Relaxed structures: Al2SbAs

In Al2SbAs, one As atom in 8 was replaced by Ge or Te. All runs used one cell of 32 atoms, in which the atoms and the lattice relaxed.

Ge substituting for As in Al2SbAs (P-4m2), 1 in 8, relaxed in PBE (VASP):
{"group": "I-42m", "cell": {"a": 11.956, "c": 12.01}, "sites": [["Al", "8i", 0.1243, 0.1243, 0.6127], ["Al", "8i", 0.1243, 0.1243, 0.116], ["Al", "16j", 0.1249, 0.3746, 0.3849], ["As", "2a", 0, 0, 0], ["As", "4c", 0, 0.5, 0], ["As", "8i", 0.2489, 0.2489, 0.0006], ["Ge", "2b", 0, 0, 0.5], ["Sb", "16j", 0.0009, 0.25, 0.7498]]}

Ge substituting for As in Al2SbAs (P-4m2), 1 in 8, relaxed in LDA (CP2K):
{"group": "I-42m", "cell": {"a": 11.726, "c": 11.764}, "sites": [["Al", "8i", 0.1242, 0.1242, 0.6129], ["Al", "8i", 0.1243, 0.1243, 0.1165], ["Al", "16j", 0.1249, 0.3746, 0.3845], ["As", "2a", 0, 0, 0], ["As", "4c", 0, 0.5, 0], ["As", "8i", 0.2489, 0.2489, 0.0006], ["Ge", "2b", 0, 0, 0.5], ["Sb", "16j", 0.001, 0.25, 0.7497]]}

Te substituting for As in Al2SbAs (P-4m2), 1 in 8, spin-polarized, relaxed in PBE (VASP):
{"group": "I-42m", "cell": {"a": 12.088, "c": 11.941}, "sites": [["Al", "8i", 0.1232, 0.1232, 0.1151], ["Al", "8i", 0.1374, 0.1374, 0.6246], ["Al", "16j", 0.1237, 0.3755, 0.8862], ["As", "2a", 0, 0, 0], ["As", "4c", 0, 0.5, 0], ["As", "8i", 0.2463, 0.2463, 0.9983], ["Sb", "16j", 0.0016, 0.2522, 0.2489], ["Te", "2b", 0, 0, 0.5]]}

Te substituting for As in Al2SbAs (P-4m2), 1 in 8, spin-polarized, relaxed in LDA (CP2K):
{"group": "I-42m", "cell": {"a": 11.862, "c": 11.646}, "sites": [["Al", "8i", 0.1233, 0.1233, 0.1154], ["Al", "8i", 0.1375, 0.1375, 0.625], ["Al", "16j", 0.1237, 0.3755, 0.8857], ["As", "2a", 0, 0, 0], ["As", "4c", 0, 0.5, 0], ["As", "8i", 0.2463, 0.2463, 0.998], ["Sb", "16j", 0.0017, 0.2521, 0.2489], ["Te", "2b", 0, 0, 0.5]]}
